Relaxed structures: HfZr5TiN7

In HfZr5TiN7, one N atom in 21 (site 6 of 7) was replaced by B, C or O. All runs used one cell of 42 atoms, in which the atoms and the lattice relaxed.

HfZr5TiN7 (Cm), relaxed in r2SCAN:
{"group": "Cm", "cell": {"a": 5.553, "b": 3.205, "c": 18.403, "beta": 95.8}, "sites": [["Hf", "2a", 0.4994, 0, 0.4985], ["N", "2a", 0.0024, 0, 0.0074], ["N", "2a", 0.0722, 0.5, 0.7166], ["N", "2a", 0.1432, 0, 0.4294], ["N", "2a", 0.212, 0.5, 0.136], ["N", "2a", 0.2875, 0, 0.8624], ["N", "2a", 0.356, 0.5, 0.568], ["N", "2a", 0.4267, 0, 0.2803], ["Ti", "2a", 0.3568, 0, 0.0713], ["Zr", "2a", 0.0693, 0, 0.2079], ["Zr", "2a", 0.1455, 0.5, 0.9358], ["Zr", "2a", 0.2149, 0, 0.644], ["Zr", "2a", 0.2845, 0.5, 0.3536], ["Zr", "2a", 0.4294, 0.5, 0.7887]]}

HfZr5TiN7 (Cm), relaxed in PBEsol:
{"group": "Cm", "cell": {"a": 5.513, "b": 3.183, "c": 18.272, "beta": 95.81}, "sites": [["Hf", "2a", 0.0005, 0.5, 0.5014], ["N", "2a", 0.0733, 0.5, 0.7196], ["N", "2a", 0.1438, 0, 0.4314], ["N", "2a", 0.2124, 0.5, 0.1375], ["N", "2a", 0.2882, 0, 0.8644], ["N", "2a", 0.3571, 0.5, 0.5714], ["N", "2a", 0.4278, 0, 0.2834], ["N", "2a", 0.4974, 0.5, 0.9923], ["Ti", "2a", 0.1431, 0.5, 0.9286], ["Zr", "2a", 0.0704, 0, 0.211], ["Zr", "2a", 0.2155, 0, 0.6464], ["Zr", "2a", 0.2852, 0.5, 0.3561], ["Zr", "2a", 0.3546, 0, 0.0643], ["Zr", "2a", 0.4308, 0.5, 0.7922]]}

HfZr5TiN7 (Cm), relaxed in HSE06:
{"group": "Cm", "cell": {"a": 5.525, "b": 3.189, "c": 18.321, "beta": 95.79}, "sites": [["Hf", "2a", 0.0005, 0.5, 0.5014], ["N", "2a", 0.0734, 0.5, 0.72], ["N", "2a", 0.1438, 0, 0.4314], ["N", "2a", 0.2124, 0.5, 0.1374], ["N", "2a", 0.2881, 0, 0.8644], ["N", "2a", 0.357, 0.5, 0.5713], ["N", "2a", 0.4277, 0, 0.2831], ["N", "2a", 0.4975, 0.5, 0.9923], ["Ti", "2a", 0.1434, 0.5, 0.9288], ["Zr", "2a", 0.0706, 0, 0.2111], ["Zr", "2a", 0.2156, 0, 0.6467], ["Zr", "2a", 0.285, 0.5, 0.3557], ["Zr", "2a", 0.3544, 0, 0.0642], ["Zr", "2a", 0.4307, 0.5, 0.7922]]}

B substituting for N (site 6 of 7) in HfZr5TiN7 (Cm), 1 in 21, relaxed in r2SCAN:
42
Lattice="-4.8269 -2.7868 -0.0016 4.8277 -2.7881 0.0008 1.6135 0.9316 18.3463" pbc="T T T"
Zr -0.001 -3.717 1.13
Zr 3.219 -3.715 1.157
Zr 1.611 -0.93 1.157
N 1.603 -4.641 2.477
N 0.001 -1.867 2.477
N 3.227 -1.854 2.479
Zr -1.607 -2.789 3.865
Zr 1.609 -2.788 3.865
Zr 4.827 -2.786 3.867
B 0.002 -3.716 5.206
N -1.607 -0.928 5.202
N 1.611 -0.929 5.203
Zr -3.214 -1.856 6.54
Zr 0.004 -1.856 6.541
Zr 3.219 -1.858 6.543
N -1.6 -2.79 7.965
N 1.605 -2.791 7.965
N 4.83 -2.779 7.966
Hf 0.004 -3.714 9.24
Hf 3.22 -3.716 9.224
Hf 1.611 -0.929 9.224
N -3.212 -1.857 10.484
N 0.004 -1.853 10.485
N 3.217 -1.86 10.486
Zr -1.606 -2.784 11.864
Zr 1.611 -2.787 11.868
Zr 0.004 0 11.865
N 0.002 -3.716 13.213
N -1.605 -0.927 13.217
N 1.613 -0.927 13.218
Zr -3.214 -1.856 14.533
Zr 0.003 -1.856 14.534
Zr 3.221 -1.857 14.532
N -1.606 -2.786 15.835
N 1.615 -2.784 15.838
N 0.003 0.002 15.836
Ti -0.001 -3.718 17.025
Ti -1.599 -0.929 17.031
Ti 1.614 -0.921 17.032
N -3.214 -1.861 18.194
N 0 -1.853 18.195
N 3.229 -1.853 18.197

B substituting for N (site 6 of 7) in HfZr5TiN7 (Cm), 1 in 21, relaxed in PBEsol:
42
Lattice="-4.7924 -2.7669 -0.0019 4.7928 -2.7676 0.0009 1.6027 0.9253 18.2116" pbc="T T T"
Zr 0 -3.69 1.132
Zr 3.196 -3.689 1.147
Zr 1.599 -0.923 1.147
N 1.589 -4.606 2.462
N 0.001 -1.855 2.462
N 3.206 -1.839 2.463
Zr -1.607 -2.761 3.826
Zr 1.609 -2.761 3.826
Zr 0 -0.011 3.827
B 0.002 -3.689 5.166
N -1.596 -0.921 5.163
N 1.599 -0.922 5.164
Zr 3.185 -1.851 6.503
Zr -3.18 -1.85 6.5
Zr 0.003 -1.829 6.501
N -1.587 -2.771 7.892
N 1.592 -2.771 7.893
N 4.795 -2.757 7.894
Hf 0.004 -3.688 9.166
Hf 3.197 -3.688 9.158
Hf 1.6 -0.922 9.158
N -3.19 -1.844 10.421
N 0.004 -1.841 10.422
N 3.195 -1.845 10.423
Zr -1.594 -2.765 11.779
Zr 1.6 -2.766 11.782
Zr 0.003 0.002 11.779
N 0.002 -3.688 13.113
N -1.593 -0.92 13.116
N 1.602 -0.92 13.117
Zr 1.601 -4.609 14.428
Zr 0.005 -1.843 14.428
Zr 3.199 -1.843 14.428
N -1.594 -2.765 15.728
N 1.604 -2.764 15.731
N 0.003 0.002 15.729
Ti 0.003 -3.688 16.899
Ti -1.591 -0.919 16.902
Ti 1.603 -0.919 16.903
N -3.19 -1.845 18.053
N 0.002 -1.84 18.054
N 3.204 -1.84 18.056

B substituting for N (site 6 of 7) in HfZr5TiN7 (Cm), 1 in 21, relaxed in HSE06:
42
Lattice="-4.8035 -2.7733 -0.002 4.8047 -2.7753 0.001 1.607 0.9278 18.2607" pbc="T T T"
Zr -0.001 -3.7 1.108
Zr 3.204 -3.697 1.157
Zr 1.604 -0.927 1.157
N 1.595 -4.619 2.464
N 0.001 -1.859 2.464
N 3.214 -1.844 2.466
Zr -1.598 -2.777 3.841
Zr 1.601 -2.775 3.84
Zr 4.804 -2.771 3.843
B 0.003 -3.698 5.176
N -1.599 -0.923 5.173
N 1.604 -0.924 5.174
Zr 1.606 -4.62 6.506
Zr 0.005 -1.848 6.506
Zr 3.206 -1.849 6.51
N -1.591 -2.777 7.914
N 1.597 -2.778 7.914
N 4.807 -2.765 7.917
Hf 0.007 -3.696 9.202
Hf 3.205 -3.698 9.18
Hf 1.604 -0.925 9.18
N 3.201 -1.851 10.449
N -3.195 -1.848 10.445
N 0.005 -1.844 10.446
Zr -1.599 -2.768 11.813
Zr 1.604 -2.773 11.82
Zr 0.006 -0.001 11.815
N 0.005 -3.697 13.158
N -1.598 -0.923 13.164
N 1.605 -0.923 13.165
Zr -3.197 -1.849 14.468
Zr 0.003 -1.845 14.469
Zr 3.207 -1.848 14.462
N -1.597 -2.772 15.766
N 1.609 -2.771 15.772
N 0.003 0.002 15.767
Ti -0.014 -3.707 16.947
Ti -1.579 -0.928 16.957
Ti 1.61 -0.904 16.958
N -3.197 -1.857 18.103
N -0.004 -1.841 18.104
N 3.22 -1.841 18.106

C substituting for N (site 6 of 7) in HfZr5TiN7 (Cm), 1 in 21, relaxed in r2SCAN:
42
Lattice="-4.8181 -2.7818 -0.0019 4.8186 -2.7825 0.0009 1.6114 0.9303 18.3145" pbc="T T T"
Zr 0 -3.709 1.142
Zr 3.214 -3.708 1.168
Zr 1.608 -0.927 1.168
N 1.604 -4.634 2.498
N 0.001 -1.859 2.498
N 3.218 -1.852 2.5
Zr -1.586 -2.793 3.873
Zr 1.589 -2.792 3.873
Zr 4.819 -2.76 3.875
C 0.002 -3.709 5.192
N -1.604 -0.927 5.192
N 1.608 -0.926 5.193
Zr 1.592 -4.625 6.515
Zr 0.003 -1.874 6.515
Zr 3.233 -1.843 6.518
N -1.6 -2.782 7.928
N 1.605 -2.783 7.928
N 4.821 -2.778 7.929
Hf 0.004 -3.708 9.212
Hf -1.604 -0.926 9.192
Hf 1.608 -0.926 9.193
N -3.206 -1.854 10.455
N 3.211 -1.856 10.457
N 0.004 -1.85 10.456
Zr -1.604 -2.779 11.838
Zr 1.611 -2.78 11.842
Zr 0.004 0 11.839
N 0.004 -3.707 13.185
N -1.603 -0.926 13.188
N 1.609 -0.925 13.189
Zr -3.207 -1.853 14.507
Zr 0.004 -1.851 14.508
Zr 3.215 -1.853 14.507
N -1.602 -2.78 15.814
N 1.611 -2.78 15.816
N 0.004 0.002 15.815
Ti -0.001 -3.71 17.003
Ti -1.598 -0.926 17.008
Ti 1.612 -0.921 17.009
N -3.207 -1.856 18.171
N 0.001 -1.849 18.172
N 3.223 -1.849 18.173

C substituting for N (site 6 of 7) in HfZr5TiN7 (Cm), 1 in 21, relaxed in PBEsol:
42
Lattice="-4.7835 -2.7617 -0.0027 4.7838 -2.7623 0.0013 1.6022 0.925 18.1834" pbc="T T T"
Zr 0 -3.683 1.142
Zr 3.191 -3.681 1.16
Zr 1.597 -0.92 1.16
N 1.592 -4.6 2.481
N 0.002 -1.846 2.481
N 3.196 -1.838 2.483
Zr -1.582 -2.768 3.837
Zr 1.586 -2.767 3.837
Zr 4.785 -2.749 3.84
C 0.003 -3.681 5.154
N -1.592 -0.92 5.154
N 1.597 -0.919 5.155
Zr 1.589 -4.596 6.473
Zr 0.004 -1.85 6.473
Zr 3.202 -1.834 6.476
N -1.587 -2.762 7.858
N 1.594 -2.763 7.859
N 4.787 -2.756 7.861
Hf 0.005 -3.68 9.139
Hf -1.591 -0.919 9.126
Hf 1.598 -0.919 9.127
N -3.182 -1.84 10.394
N 0.005 -1.836 10.395
N 3.191 -1.841 10.396
Zr -1.59 -2.758 11.754
Zr 1.6 -2.759 11.758
Zr 0.005 0.002 11.756
N 0.005 -3.68 13.088
N -1.589 -0.918 13.09
N 1.6 -0.917 13.091
Zr -3.183 -1.838 14.404
Zr 0.006 -1.838 14.405
Zr 3.194 -1.839 14.406
N -1.588 -2.758 15.709
N 1.602 -2.758 15.712
N 0.006 0.003 15.711
Ti 0.005 -3.68 16.879
Ti -1.586 -0.918 16.882
Ti 1.601 -0.915 16.883
N -3.181 -1.84 18.034
N 0.005 -1.835 18.035
N 3.2 -1.835 18.037

C substituting for N (site 6 of 7) in HfZr5TiN7 (Cm), 1 in 21, relaxed in HSE06:
42
Lattice="-4.7952 -2.7685 -0.0013 4.7955 -2.769 0.0006 1.602 0.9249 18.2274" pbc="T T T"
Zr 0.001 -3.691 1.123
Zr 3.197 -3.689 1.166
Zr 1.601 -0.925 1.166
N 1.595 -4.612 2.484
N 0.001 -1.851 2.484
N 3.204 -1.842 2.487
Zr -1.575 -2.782 3.85
Zr 1.577 -2.781 3.85
Zr 4.795 -2.742 3.851
C 0.001 -3.691 5.161
N -1.597 -0.923 5.163
N 1.599 -0.921 5.164
Zr 1.579 -4.601 6.479
Zr 0.002 -1.869 6.479
Zr 3.221 -1.832 6.483
N -1.593 -2.77 7.878
N 1.596 -2.77 7.877
N 4.797 -2.764 7.88
Hf -1.598 -0.923 9.146
Hf 1.599 -0.922 9.147
Hf 0.003 -3.69 9.175
N -3.191 -1.845 10.417
N 0.003 -1.841 10.417
N 3.194 -1.848 10.419
Zr -1.599 -2.764 11.788
Zr 1.603 -2.766 11.793
Zr 0.004 -0.003 11.788
N 0.005 -3.689 13.129
N -1.597 -0.923 13.134
N 1.599 -0.922 13.135
Zr -3.192 -1.848 14.443
Zr 0.001 -1.841 14.443
Zr 3.198 -1.845 14.433
N -1.595 -2.769 15.744
N 1.603 -2.767 15.748
N 4.797 -2.766 15.746
Ti -0.017 -3.702 16.924
Ti -1.584 -0.921 16.934
Ti 1.608 -0.911 16.934
N -3.194 -1.852 18.079
N -0.004 -1.84 18.079
N 3.209 -1.839 18.081

O substituting for N (site 6 of 7) in HfZr5TiN7 (Cm), 1 in 21, relaxed in r2SCAN:
42
Lattice="-4.8063 -2.7749 0.0007 4.8058 -2.774 -0.0003 1.6001 0.9238 18.3363" pbc="T T T"
Zr -0.001 -3.7 1.207
Zr -1.602 -0.927 1.169
Zr 1.6 -0.924 1.169
N 1.592 -4.619 2.527
N -0.001 -1.861 2.527
N 3.213 -1.844 2.524
Zr -1.668 -2.737 3.838
Zr 1.668 -2.736 3.834
Zr 0 -0.075 3.838
O -0.001 -3.7 5.199
N 3.203 -3.698 5.196
N 1.602 -0.926 5.196
Zr -3.141 -1.886 6.565
Zr 3.138 -1.887 6.567
Zr 0 -1.777 6.565
N -1.593 -2.781 7.918
N 1.59 -2.781 7.92
N 4.805 -2.762 7.918
Hf 0 -3.699 9.172
Hf -1.603 -0.927 9.205
Hf 1.6 -0.924 9.205
N 1.594 -4.622 10.469
N -0.002 -1.858 10.469
N 3.211 -1.845 10.469
Zr -1.604 -2.773 11.854
Zr 1.6 -2.776 11.851
Zr 0 -0.002 11.854
N -0.003 -3.701 13.196
N 3.203 -3.699 13.195
N 1.602 -0.926 13.195
Zr -3.206 -1.85 14.525
Zr -0.001 -1.851 14.524
Zr 3.203 -1.85 14.524
N -1.604 -2.776 15.844
N 1.6 -2.775 15.84
N -0.002 -0.001 15.843
Ti 0 -3.699 17.027
Ti 3.199 -3.7 17.019
Ti 1.599 -0.928 17.019
N 1.6 -4.617 18.198
N 0.005 -1.855 18.198
N 3.194 -1.855 18.198

O substituting for N (site 6 of 7) in HfZr5TiN7 (Cm), 1 in 21, relaxed in PBEsol:
42
Lattice="-4.7727 -2.7555 0.0002 4.7719 -2.7542 -0.0001 1.5902 0.9181 18.2001" pbc="T T T"
Zr -0.001 -3.674 1.194
Zr -1.591 -0.92 1.163
Zr 1.59 -0.917 1.162
N 1.583 -4.587 2.507
N 0 -1.844 2.507
N 3.188 -1.833 2.504
Zr -1.648 -2.723 3.81
Zr 1.648 -2.721 3.808
Zr -0.001 -0.066 3.81
O -0.001 -3.673 5.159
N 3.18 -3.672 5.159
N 1.591 -0.919 5.159
Zr -3.127 -1.868 6.511
Zr 3.125 -1.869 6.513
Zr 0.001 -1.774 6.511
N -1.584 -2.759 7.847
N 1.583 -2.759 7.849
N 4.772 -2.746 7.847
Hf 0.001 -3.673 9.106
Hf -1.591 -0.92 9.135
Hf 1.59 -0.918 9.135
N 1.584 -4.589 10.403
N -0.001 -1.843 10.403
N 3.188 -1.832 10.402
Zr -1.592 -2.754 11.767
Zr 1.589 -2.755 11.764
Zr 0.001 -0.001 11.767
N -0.001 -3.674 13.097
N 3.181 -3.672 13.096
N 1.591 -0.919 13.096
Zr -3.182 -1.837 14.419
Zr 0 -1.837 14.419
Zr 3.182 -1.836 14.418
N -1.592 -2.756 15.733
N 1.59 -2.755 15.731
N -0.001 0 15.733
Ti 0.001 -3.672 16.899
Ti 3.179 -3.673 16.894
Ti 1.589 -0.92 16.894
N 1.59 -4.584 18.057
N 0.005 -1.84 18.057
N 3.174 -1.841 18.058

O substituting for N (site 6 of 7) in HfZr5TiN7 (Cm), 1 in 21, relaxed in HSE06:
42
Lattice="-4.783 -2.7615 0.0007 4.7824 -2.7604 -0.0003 1.5924 0.9194 18.2482" pbc="T T T"
Zr -0.001 -3.682 1.211
Zr -1.593 -0.925 1.159
Zr 1.591 -0.917 1.159
N 1.585 -4.596 2.514
N 0 -1.851 2.514
N 3.196 -1.836 2.509
Zr -1.662 -2.722 3.817
Zr 1.662 -2.721 3.812
Zr 0.001 -0.078 3.816
O -0.001 -3.682 5.17
N 3.187 -3.68 5.167
N 1.595 -0.922 5.167
Zr -3.123 -1.879 6.527
Zr 3.12 -1.88 6.53
Zr 0 -1.765 6.527
N -1.585 -2.767 7.866
N 1.583 -2.767 7.868
N 4.782 -2.749 7.865
Hf 0 -3.681 9.123
Hf -1.595 -0.923 9.164
Hf 1.592 -0.919 9.164
N 1.584 -4.599 10.432
N -0.003 -1.85 10.432
N 3.197 -1.835 10.43
Zr -1.595 -2.761 11.803
Zr 1.591 -2.762 11.797
Zr 0 -0.001 11.802
N -0.004 -3.683 13.139
N 3.188 -3.68 13.137
N 1.594 -0.921 13.137
Zr 1.591 -4.6 14.455
Zr 0 -1.844 14.455
Zr 3.187 -1.841 14.46
N -1.596 -2.761 15.776
N 1.591 -2.762 15.772
N -0.001 -0.001 15.776
Ti 3.177 -3.682 16.937
Ti 1.587 -0.929 16.937
Ti 0.011 -3.675 16.95
N 1.592 -4.591 18.105
N 0.008 -1.847 18.105
N 3.176 -1.847 18.105
